Relaxed structures: ZrTiSe4

In strained ZrTiSe4, one Zr atom in 4 was replaced by La or Bi. All runs used one cell of 24 atoms, in which the atoms and the lattice normal to the strained plane relaxed.

ZrTiSe4 (P2/m), under +2.4% of biaxial strain in the (100) plane, relaxed in PBE+D3(BJ) (VASP):
{"group": "P2/m", "cell": {"a": 5.861, "b": 3.7, "c": 6.415, "beta": 90.08}, "sites": [["Se", "2m", 0.2668, 0, 0.3213], ["Se", "2n", 0.2581, 0.5, 0.8457], ["Ti", "1a", 0, 0, 0], ["Zr", "1f", 0, 0.5, 0.5]]}

ZrTiSe4 (P2/m), under +2.4% of biaxial strain in the (100) plane, relaxed in optB88-vdW (CP2K):
{"group": "P2/m", "cell": {"a": 6.156, "b": 3.7, "c": 6.415, "beta": 90.07}, "sites": [["Se", "2m", 0.2574, 0, 0.3221], ["Se", "2n", 0.2492, 0.5, 0.8449], ["Ti", "1a", 0, 0, 0], ["Zr", "1f", 0, 0.5, 0.5]]}

La substituting for Zr in ZrTiSe4 (P2/m), under +2.4% of biaxial strain in the (100) plane, 1 in 4, relaxed in PBE+D3(BJ) (VASP):
{"group": "C2/m", "cell": {"a": 11.712, "b": 14.799, "c": 8.659, "beta": 132.19}, "sites": [["La", "2c", 0, 0, 0.5], ["Se", "4i", 0.0391, 0.5, 0.8417], ["Se", "4i", 0.0625, 0, 0.8838], ["Se", "8j", 0.0416, 0.246, 0.8431], ["Se", "8j", 0.2208, 0.3761, 0.6714], ["Se", "8j", 0.2379, 0.1372, 0.7], ["Ti", "8j", 0.244, 0.3736, 0.9943], ["Zr", "2d", 0, 0.5, 0.5], ["Zr", "4h", 0, 0.2542, 0.5]]}

La substituting for Zr in ZrTiSe4 (P2/m), under +2.4% of biaxial strain in the (100) plane, 1 in 4, relaxed in optB88-vdW (CP2K):
{"group": "C2/m", "cell": {"a": 12.366, "b": 14.799, "c": 8.884, "beta": 133.77}, "sites": [["La", "2d", 0, 0.5, 0.5], ["Se", "4i", 0.0436, 0, 0.8413], ["Se", "4i", 0.0666, 0.5, 0.8837], ["Se", "8j", 0.0462, 0.2547, 0.8419], ["Se", "8j", 0.2146, 0.124, 0.6708], ["Se", "8j", 0.2341, 0.363, 0.6992], ["Ti", "8j", 0.2445, 0.1262, 0.9968], ["Zr", "2c", 0, 0, 0.5], ["Zr", "4h", 0, 0.2461, 0.5]]}

Bi substituting for Zr in ZrTiSe4 (P2/m), under +2.4% of biaxial strain in the (100) plane, 1 in 4, relaxed in PBE+D3(BJ) (VASP):
{"group": "C2/m", "cell": {"a": 11.674, "b": 14.799, "c": 8.665, "beta": 132.23}, "sites": [["Bi", "2d", 0, 0.5, 0.5], ["Se", "4i", 0.0404, 0, 0.8436], ["Se", "4i", 0.0563, 0.5, 0.874], ["Se", "8j", 0.041, 0.2548, 0.8422], ["Se", "8j", 0.2205, 0.1243, 0.6723], ["Se", "8j", 0.238, 0.3652, 0.6987], ["Ti", "8j", 0.2472, 0.1253, 0.9987], ["Zr", "2c", 0, 0, 0.5], ["Zr", "4h", 0, 0.2481, 0.5]]}

Bi substituting for Zr in ZrTiSe4 (P2/m), under +2.4% of biaxial strain in the (100) plane, 1 in 4, relaxed in optB88-vdW (CP2K):
{"group": "C2/m", "cell": {"a": 12.349, "b": 14.799, "c": 8.894, "beta": 133.84}, "sites": [["Bi", "2d", 0, 0.5, 0.5], ["Se", "4i", 0.0444, 0, 0.8426], ["Se", "4i", 0.0628, 0.5, 0.8768], ["Se", "8j", 0.0456, 0.2556, 0.8409], ["Se", "8j", 0.2141, 0.1243, 0.6708], ["Se", "8j", 0.2344, 0.3646, 0.6994], ["Ti", "8j", 0.2469, 0.1253, 0.0004], ["Zr", "2c", 0, 0, 0.5], ["Zr", "4h", 0, 0.2482, 0.5]]}
